Relaxed structures: Pd3Ag2Sn

In Pd3Ag2Sn, a fraction x of the Ag atoms was replaced by Au. Every composition used one cell of 12 atoms with 4 of these sites, and the atoms and the lattice relaxed.

Pd3Ag2Sn (P2/m), relaxed in r2SCAN (our DFT code):
{"group": "P2/m", "cell": {"a": 4.285, "b": 3.712, "c": 6.592, "beta": 108.95}, "sites": [["Ag", "2n", 0.1736, 0.5, 0.3473], ["Pd", "1a", 0, 0, 0], ["Pd", "2m", 0.3412, 0, 0.6823], ["Sn", "1e", 0.5, 0.5, 0]]}

Pd3Ag2Sn (P2/m), relaxed in PBEsol (our DFT code):
{"group": "P2/m", "cell": {"a": 4.208, "b": 3.724, "c": 6.498, "beta": 108.85}, "sites": [["Ag", "2n", 0.1726, 0.5, 0.3452], ["Pd", "1a", 0, 0, 0], ["Pd", "2m", 0.3392, 0, 0.6784], ["Sn", "1e", 0.5, 0.5, 0]]}

Pd3Ag2Sn (P2/m), relaxed in r2SCAN+SOC (our DFT code):
{"group": "P2/m", "cell": {"a": 4.281, "b": 3.715, "c": 6.587, "beta": 108.94}, "sites": [["Ag", "2n", 0.1736, 0.5, 0.3472], ["Pd", "1a", 0, 0, 0], ["Pd", "2m", 0.3411, 0, 0.6821], ["Sn", "1e", 0.5, 0.5, 0]]}

Pd3Ag2Sn (P2/m), relaxed in OFR2 (VASP):
{"group": "P2/m", "cell": {"a": 4.226, "b": 3.722, "c": 6.518, "beta": 108.89}, "sites": [["Ag", "2n", 0.1731, 0.5, 0.3461], ["Pd", "1a", 0, 0, 0], ["Pd", "2m", 0.3397, 0, 0.6795], ["Sn", "1e", 0.5, 0.5, 0]]}

Pd3Ag2Sn (P2/m), relaxed in HSE06 (our DFT code):
{"group": "P2/m", "cell": {"a": 4.341, "b": 3.652, "c": 6.667, "beta": 108.96}, "sites": [["Ag", "2n", 0.1742, 0.5, 0.3486], ["Pd", "1a", 0, 0, 0], ["Pd", "2m", 0.3436, 0, 0.6873], ["Sn", "1e", 0.5, 0.5, 0]]}

Pd3Ag2Sn (P2/m), relaxed in LDA (SIESTA):
{"group": "P2/m", "cell": {"a": 4.165, "b": 3.705, "c": 6.435, "beta": 108.86}, "sites": [["Ag", "2n", 0.1724, 0.5, 0.3448], ["Pd", "1a", 0, 0, 0], ["Pd", "2m", 0.3377, 0, 0.6755], ["Sn", "1e", 0.5, 0.5, 0]]}

Pd6Ag3AuSn2 (Cm), relaxed in PBEsol (our DFT code):
{"group": "Cm", "cell": {"a": 8.39, "b": 7.5, "c": 6.483, "beta": 108.82}, "sites": [["Ag", "2a", 0.1633, 0.5, 0.6569], ["Ag", "2a", 0.1647, 0, 0.6547], ["Ag", "2a", 0.3364, 0, 0.3457], ["Au", "2a", 0.336, 0.5, 0.3437], ["Pd", "4b", 0.0804, 0.2508, 0.3218], ["Pd", "4b", 0.25, 0.2476, 0], ["Pd", "4b", 0.4196, 0.2513, 0.678], ["Sn", "2a", 0.0001, 0.5, 0.998], ["Sn", "2a", 0.4996, 0.5, 0.0012]]}

Pd3AgAuSn (Pm), relaxed in r2SCAN (our DFT code):
{"group": "Pm", "cell": {"a": 4.254, "b": 3.776, "c": 6.539, "beta": 108.91}, "sites": [["Ag", "1b", 0.1725, 0.5, 0.3451], ["Au", "1b", 0.8271, 0.5, 0.654], ["Pd", "1a", 0.3413, 0, 0.6824], ["Pd", "1a", 0.659, 0, 0.3183], ["Pd", "1a", 0, 0, 0], ["Sn", "1b", 0.5001, 0.5, 0.0002]]}

Pd3AgAuSn (Pm), relaxed in PBEsol (our DFT code):
{"group": "Pm", "cell": {"a": 4.182, "b": 3.778, "c": 6.464, "beta": 108.81}, "sites": [["Ag", "1b", 0.1715, 0.5, 0.3431], ["Au", "1b", 0.828, 0.5, 0.6559], ["Pd", "1a", 0.3391, 0, 0.678], ["Pd", "1a", 0.6611, 0, 0.3223], ["Pd", "1a", 0, 0, 0.9999], ["Sn", "1b", 0.5004, 0.5, 0.0007]]}

Pd3AgAuSn (Pm), relaxed in r2SCAN+SOC (our DFT code):
{"group": "Pm", "cell": {"a": 4.241, "b": 3.784, "c": 6.526, "beta": 108.9}, "sites": [["Ag", "1b", 0.1724, 0.5, 0.3449], ["Au", "1b", 0.8274, 0.5, 0.6547], ["Pd", "1a", 0.3408, 0, 0.6813], ["Pd", "1a", 0.6596, 0, 0.3194], ["Pd", "1a", 0.9998, 0, 0.9997], ["Sn", "1b", 0.5, 0.5, 0]]}

Pd3AgAuSn (Pm), relaxed in OFR2 (VASP):
{"group": "Pm", "cell": {"a": 4.2, "b": 3.779, "c": 6.481, "beta": 108.85}, "sites": [["Ag", "1b", 0.1719, 0.5, 0.3439], ["Au", "1b", 0.8276, 0.5, 0.6549], ["Pd", "1a", 0.3399, 0, 0.6795], ["Pd", "1a", 0.6604, 0, 0.321], ["Pd", "1a", 0, 0, 0], ["Sn", "1b", 0.5003, 0.5, 0.0006]]}

Pd3AgAuSn (Pm), relaxed in HSE06 (our DFT code):
{"group": "Pm", "cell": {"a": 4.295, "b": 3.743, "c": 6.561, "beta": 109.06}, "sites": [["Ag", "1b", 0.1733, 0.5, 0.3467], ["Au", "1b", 0.8266, 0.5, 0.6529], ["Pd", "1a", 0.3433, 0, 0.6863], ["Pd", "1a", 0.6572, 0, 0.3146], ["Pd", "1a", 0.9997, 0, 0.9995], ["Sn", "1b", 0.4999, 0.5, 0.9999]]}

Pd3AgAuSn (Pm), relaxed in LDA (SIESTA):
{"group": "Pm", "cell": {"a": 4.15, "b": 3.745, "c": 6.422, "beta": 108.81}, "sites": [["Ag", "1b", 0.1713, 0.5, 0.3426], ["Au", "1b", 0.8281, 0.5, 0.6561], ["Pd", "1a", 0.0003, 0, 0.0005], ["Pd", "1a", 0.3377, 0, 0.6754], ["Pd", "1a", 0.6623, 0, 0.3247], ["Sn", "1b", 0.5004, 0.5, 0.0007]]}

Pd3Au2Sn (P2/m), relaxed in r2SCAN (our DFT code):
{"group": "P2/m", "cell": {"a": 4.227, "b": 3.84, "c": 6.487, "beta": 108.95}, "sites": [["Au", "2n", 0.171, 0.5, 0.3425], ["Pd", "1a", 0, 0, 0], ["Pd", "2m", 0.3408, 0, 0.6809], ["Sn", "1e", 0.5, 0.5, 0]]}

Pd3Au2Sn (P2/m), relaxed in PBEsol (our DFT code):
{"group": "P2/m", "cell": {"a": 4.169, "b": 3.821, "c": 6.441, "beta": 108.81}, "sites": [["Au", "2n", 0.1705, 0.5, 0.3413], ["Pd", "1a", 0, 0, 0], ["Pd", "2m", 0.3389, 0, 0.6774], ["Sn", "1e", 0.5, 0.5, 0]]}

Pd3Au2Sn (P2/m), relaxed in r2SCAN+SOC (our DFT code):
{"group": "P2/m", "cell": {"a": 4.211, "b": 3.849, "c": 6.47, "beta": 108.92}, "sites": [["Au", "2n", 0.1709, 0.5, 0.3422], ["Pd", "1a", 0, 0, 0], ["Pd", "2m", 0.3402, 0, 0.6797], ["Sn", "1e", 0.5, 0.5, 0]]}

Pd3Au2Sn (P2/m), relaxed in HSE06 (our DFT code):
{"group": "P2/m", "cell": {"a": 4.271, "b": 3.797, "c": 6.505, "beta": 109.09}, "sites": [["Au", "2n", 0.1721, 0.5, 0.3446], ["Pd", "1a", 0, 0, 0], ["Pd", "2m", 0.3427, 0, 0.685], ["Sn", "1e", 0.5, 0.5, 0]]}
